Relaxed structures: V2O5

A uniaxial stress strained V2O5 along [010]. Positive strain is tensile. The atoms and the rest of the lattice relaxed, so that the only stress is the imposed one.

V2O5 (Pmmn), +1.5% uniaxial strain along [010], relaxed in r2SCAN:
{"group": "Pmmn", "origin": 2, "cell": {"a": 3.52, "b": 11.693, "c": 4.318}, "sites": [["O", "2a", 0.25, 0.25, 0.007], ["O", "4e", 0.25, 0.1041, 0.4738], ["O", "4e", 0.25, 0.5683, 0.999], ["V", "4e", 0.25, 0.1027, 0.1092]]}

V2O5 (Pmmn), +1.5% uniaxial strain along [010], relaxed in PBEsol:
{"group": "Pmmn", "origin": 2, "cell": {"a": 3.519, "b": 11.685, "c": 4.292}, "sites": [["O", "2a", 0.25, 0.25, 0.0081], ["O", "4e", 0.25, 0.1039, 0.4766], ["O", "4e", 0.25, 0.568, 0.9983], ["V", "4e", 0.25, 0.1025, 0.1086]]}

V2O5 (Pmmn), +1.5% uniaxial strain along [010], relaxed in HSE06 (doubtful: it relaxed to a cell whose proportions differ from the given one's by over 8%):
{"group": "Pmmn", "origin": 2, "cell": {"a": 3.522, "b": 11.477, "c": 4.751}, "sites": [["O", "2a", 0.25, 0.25, 0.0005], ["O", "4e", 0.25, 0.1056, 0.4317], ["O", "4e", 0.25, 0.5682, 0.9962], ["V", "4e", 0.25, 0.102, 0.1059]]}

V2O5 (Pmmn), +3% uniaxial strain along [010], relaxed in r2SCAN:
{"group": "Pmmn", "origin": 2, "cell": {"a": 3.498, "b": 11.866, "c": 4.268}, "sites": [["O", "2a", 0.25, 0.25, 0.008], ["O", "4e", 0.25, 0.1044, 0.4745], ["O", "4e", 0.25, 0.5681, 0.0035], ["V", "4e", 0.25, 0.104, 0.1053]]}

V2O5 (Pmmn), +3% uniaxial strain along [010], relaxed in PBEsol:
{"group": "Pmmn", "origin": 2, "cell": {"a": 3.5, "b": 11.858, "c": 4.227}, "sites": [["O", "2a", 0.25, 0.25, 0.009], ["O", "4e", 0.25, 0.1043, 0.4785], ["O", "4e", 0.25, 0.5677, 0.0027], ["V", "4e", 0.25, 0.1037, 0.1043]]}

V2O5 (Pmmn), +3% uniaxial strain along [010], relaxed in HSE06 (doubtful: it relaxed to a cell whose proportions differ from the given one's by over 8%):
{"group": "Pmmn", "origin": 2, "cell": {"a": 3.496, "b": 11.646, "c": 4.693}, "sites": [["O", "2a", 0.25, 0.25, 0.0012], ["O", "4e", 0.25, 0.1062, 0.4327], ["O", "4e", 0.25, 0.5682, 0.002], ["V", "4e", 0.25, 0.1032, 0.1028]]}

V2O5 (Pmmn), +4.5% uniaxial strain along [010], relaxed in r2SCAN (doubtful):
{"group": "Pmmn", "origin": 2, "cell": {"a": 3.476, "b": 12.038, "c": 4.229}, "sites": [["O", "2a", 0.25, 0.25, 0.0082], ["O", "4e", 0.25, 0.105, 0.4742], ["O", "4e", 0.25, 0.5681, 0.008], ["V", "4e", 0.25, 0.1053, 0.1012]]}

V2O5 (Pmmn), +4.5% uniaxial strain along [010], relaxed in PBEsol:
{"group": "Pmmn", "origin": 2, "cell": {"a": 3.48, "b": 12.031, "c": 4.176}, "sites": [["O", "2a", 0.25, 0.25, 0.0091], ["O", "4e", 0.25, 0.1049, 0.4791], ["O", "4e", 0.25, 0.5676, 0.007], ["V", "4e", 0.25, 0.105, 0.0999]]}

V2O5 (Pmmn), +4.5% uniaxial strain along [010], relaxed in HSE06 (doubtful: it relaxed to a cell whose proportions differ from the given one's by over 8%):
{"group": "Pmmn", "origin": 2, "cell": {"a": 3.468, "b": 11.816, "c": 4.652}, "sites": [["O", "2a", 0.25, 0.25, 0.0014], ["O", "4e", 0.25, 0.1068, 0.4321], ["O", "4e", 0.25, 0.5683, 0.008], ["V", "4e", 0.25, 0.1045, 0.0991]]}

V2O5 (Pmmn), +4.5% uniaxial strain along [010], other dimensions held, relaxed in r2SCAN:
{"group": "Pmmn", "origin": 2, "cell": {"a": 3.541, "b": 12.038, "c": 4.373}, "sites": [["O", "2a", 0.25, 0.25, 0.0068], ["O", "4e", 0.25, 0.1049, 0.4593], ["O", "4e", 0.25, 0.5677, 0.003], ["V", "4e", 0.25, 0.1044, 0.0994]]}

V2O5 (Pmmn), +4.5% uniaxial strain along [010], other dimensions held, relaxed in PBEsol:
{"group": "Pmmn", "origin": 2, "cell": {"a": 3.537, "b": 12.031, "c": 4.369}, "sites": [["O", "2a", 0.25, 0.25, 0.0069], ["O", "4e", 0.25, 0.1051, 0.4595], ["O", "4e", 0.25, 0.5673, 0.0028], ["V", "4e", 0.25, 0.1043, 0.0982]]}

V2O5 (Pmmn), +4.5% uniaxial strain along [010], other dimensions held, relaxed in HSE06 (doubtful: it relaxed to a cell whose proportions differ from the given one's by over 8%):
{"group": "Pmmn", "origin": 2, "cell": {"a": 3.547, "b": 11.816, "c": 4.82}, "sites": [["O", "2a", 0.25, 0.25, 0.9996], ["O", "4e", 0.25, 0.1064, 0.4156], ["O", "4e", 0.25, 0.5674, 0.0009], ["V", "4e", 0.25, 0.1036, 0.0948]]}

V2O5 (Pmmn), +4.5% uniaxial strain along [010], other dimensions held, relaxed in PBE0 (doubtful: it relaxed to a cell whose proportions differ from the given one's by over 8%):
{"group": "Pmmn", "origin": 2, "cell": {"a": 3.547, "b": 11.816, "c": 4.807}, "sites": [["O", "2a", 0.25, 0.25, 0.9994], ["O", "4e", 0.25, 0.1065, 0.4165], ["O", "4e", 0.25, 0.5674, 0.001], ["V", "4e", 0.25, 0.1036, 0.0949]]}
